Relaxed structures: TiMo2AlC2

The amount of V in TiMo2AlC2 was varied, by putting it in place of one Mo atom in cells of 48 and 12 atoms. In each cell the atoms and the lattice relaxed.

V substituting for Mo in TiMo2AlC2 (P63/mmc), 6.25% V, relaxed in r2SCAN:
{"group": "P3m1", "cell": {"a": 5.965, "c": 18.734}, "sites": [["Al", "1b", "1/3", "2/3", 0.2497], ["Al", "1b", "1/3", "2/3", 0.7501], ["Al", "3d", 0.3299, 0.1649, 0.249], ["Al", "3d", 0.3337, 0.1669, 0.7501], ["C", "1a", 0, 0, 0.568], ["C", "1a", 0, 0, 0.9321], ["C", "1c", "2/3", "1/3", 0.0691], ["C", "1c", "2/3", "1/3", 0.4312], ["C", "3d", 0, 0.5, 0.5679], ["C", "3d", 0.0004, 0.5002, 0.9325], ["C", "3d", 0.1639, 0.3278, 0.0698], ["C", "3d", 0.1667, 0.3334, 0.4311], ["Mo", "1a", 0, 0, 0.3655], ["Mo", "1c", "2/3", "1/3", 0.6333], ["Mo", "1c", "2/3", "1/3", 0.8674], ["Mo", "3d", 0.0008, 0.5004, 0.1342], ["Mo", "3d", 0.1667, 0.3334, 0.6334], ["Mo", "3d", 0.1671, 0.3342, 0.8669], ["Mo", "3d", 0.5002, 0.0004, 0.3657], ["Ti", "1b", "1/3", "2/3", 0.0016], ["Ti", "1b", "1/3", "2/3", 0.4996], ["Ti", "3d", 0.3329, 0.1664, 0.0006], ["Ti", "3d", 0.3333, 0.1667, 0.4996], ["V", "1a", 0, 0, 0.1299]]}

V substituting for Mo in TiMo2AlC2 (P63/mmc), 6.25% V, relaxed in PBEsol:
{"group": "P3m1", "cell": {"a": 5.937, "c": 18.609}, "sites": [["Al", "1b", "1/3", "2/3", 0.2497], ["Al", "1b", "1/3", "2/3", 0.7501], ["Al", "3d", 0.3298, 0.1649, 0.249], ["Al", "3d", 0.3337, 0.1668, 0.7501], ["C", "1a", 0, 0, 0.5679], ["C", "1a", 0, 0, 0.9321], ["C", "1c", "2/3", "1/3", 0.069], ["C", "1c", "2/3", "1/3", 0.4312], ["C", "3d", 0, 0.5, 0.5679], ["C", "3d", 0.0005, 0.5002, 0.9325], ["C", "3d", 0.164, 0.328, 0.0697], ["C", "3d", 0.1667, 0.3334, 0.4311], ["Mo", "1a", 0, 0, 0.3659], ["Mo", "1c", "2/3", "1/3", 0.6329], ["Mo", "1c", "2/3", "1/3", 0.8677], ["Mo", "3d", 0.0008, 0.5004, 0.1338], ["Mo", "3d", 0.1667, 0.3334, 0.6331], ["Mo", "3d", 0.1671, 0.3342, 0.8672], ["Mo", "3d", 0.5002, 0.0003, 0.366], ["Ti", "1b", "1/3", "2/3", 0.0016], ["Ti", "1b", "1/3", "2/3", 0.4996], ["Ti", "3d", 0.3328, 0.1664, 0.0006], ["Ti", "3d", 0.3333, 0.1667, 0.4996], ["V", "1a", 0, 0, 0.1299]]}

V substituting for Mo in TiMo2AlC2 (P63/mmc), 25% V, relaxed in r2SCAN:
12
Lattice="2.978 0 0 -1.489 2.579 0 0 0 18.5768" pbc="T T T"
Ti 0 0 0.058
C 1.489 0.86 1.376
V 0 1.719 2.441
Al 0 0 4.565
Mo 0 1.719 6.746
C 1.489 0.86 7.974
Ti 0 0 9.258
C 0 1.719 10.538
Mo 1.489 0.86 11.765
Al 0 0 13.953
Mo 1.489 0.86 16.143
C 0 1.719 17.356

V substituting for Mo in TiMo2AlC2 (P63/mmc), 25% V, relaxed in PBEsol:
12
Lattice="2.9624 0 0 -1.4812 2.5655 0 0 0 18.4665" pbc="T T T"
Ti 0 0 0.061
C 1.481 0.855 1.363
V 0 1.71 2.424
Al 0 0 4.535
Mo 0 1.71 6.712
C 1.481 0.855 7.928
Ti 0 0 9.202
C 0 1.71 10.474
Mo 1.481 0.855 11.689
Al 0 0 13.869
Mo 1.481 0.855 16.053
C 0 1.71 17.255
